Relaxed structures: Ta2NbC3

Films of Ta2NbC3 with (001) faces were cut to different thicknesses. Each has the bulk's composition, and bare surfaces. Indices refer to the conventional cell of the ordered crystal (Immm). On the cubic axes of the simpler crystal in which Nb and Ta aren't told apart, (001) is of the type {110}. The in-plane lattice was held at the bulk's, and all atoms relaxed.

The (001) surface of Ta2NbC3 (Immm), 14.2 Å film, relaxed in PBEsol (GPAW):
18
Lattice="4.4366 0 0 0 3.1443 0 0 0 25.6232" pbc="T T F"
C 2.218 0 6.496
Ta 0 0 6.712
Nb 2.218 1.572 8.006
C 0 1.572 8.083
Ta 0 0 9.665
C 2.218 0 9.681
C 0 1.572 11.219
Ta 2.218 1.572 11.277
Nb 0 0 12.812
C 2.218 0 12.812
Ta 2.218 1.572 14.346
C 0 1.572 14.404
C 2.218 0 15.942
Ta 0 0 15.958
C 0 1.572 17.54
Nb 2.218 1.572 17.618
Ta 0 0 18.911
C 2.218 0 19.128
